Tetragonal W3Mo2Ru5 from first principles

This crystal was modelled from Nb3Mo2Ru5 (P4/mmm; itself made from NbRu by substitution) by replacing Nb by W.

How was it computed?
We optimised the atoms and lattice with plane-wave r2SCAN in our DFT code, keeping the symmetry. We then ran the hybrid HSE06 (our DFT code) on the result. For comparison we relaxed it with PBEsol (our DFT code) and the machine-learned potential MACE-MPA-0.

Computing times, on virtual CPUs of a shared AMD EPYC server
Method | k-points | One run
r2SCAN (our DFT code) | 12×12×2 | 57 s on 1 CPU
r2SCAN (VASP) | 12×12×2 | not given
PBEsol (our DFT code) | 12×12×2 | 40 s on 1 CPU
r2SCAN+D3(BJ) (our DFT code) | 12×12×2 | 32 s on 1 CPU
OFR2 (VASP) | 12×12×2 | not given
HSE06 (our DFT code) | 11×11×2 | 32 s on 8 CPUs
MACE-MPA-0 | n/a | under 1 s on 1 CPU
One run is the wall time to compute the 10-atom cell from scratch, at fixed geometry with those k-points, plus any analysis of its bands, orbitals and charges, which differs between methods.

HSE06 tends to make a metal's bands too wide and its moments too large, so a GGA is often nearer to measurement. The density of states is a broadened average over interpolated bands, and can be 20% or more from the value at the Fermi level itself.

What does the calculation predict?
Formation energy (eV/atom): r2SCAN gives 0.078, PBEsol gives 0.056, MACE-MPA-0 gives 0.054
Volume per atom (Å³): r2SCAN gives 14.66, PBEsol gives 14.46, MACE-MPA-0 gives 15.01
Bulk modulus (GPa): PBEsol gives 319, MACE-MPA-0 gives 277
Density of states at E_F (states/eV per atom): r2SCAN gives 0.96, HSE06 gives 0.85, PBEsol gives 0.98
Shear modulus (GPa): PBEsol gives 135, MACE-MPA-0 gives 110
Debye temperature from elasticity (K): PBEsol gives 420, MACE-MPA-0 gives 382

It has no band gap in r2SCAN, and the states at the Fermi level are mainly Ru d and W d. It has none in HSE06 either.

What is known of its stability?
At 0 K, PBEsol finds no imaginary vibration at the zone centre. In r2SCAN it is unstable against its elements.

Where are the atoms?
data_W3Mo2Ru5
_symmetry_space_group_name_H-M 'P4/mmm'
_symmetry_Int_Tables_number 123
_cell_length_a 2.766
_cell_length_b 2.766
_cell_length_c 19.157
_cell_angle_alpha 90
_cell_angle_beta 90
_cell_angle_gamma 90
loop_
_atom_site_label
_atom_site_fract_x
_atom_site_fract_y
_atom_site_fract_z
W1 0 0 0.2995
W2 0 0 0.5
Mo1 0 0 0.0995
Ru1 0.5 0.5 0.1999
Ru2 0.5 0.5 0
Ru3 0.5 0.5 0.3997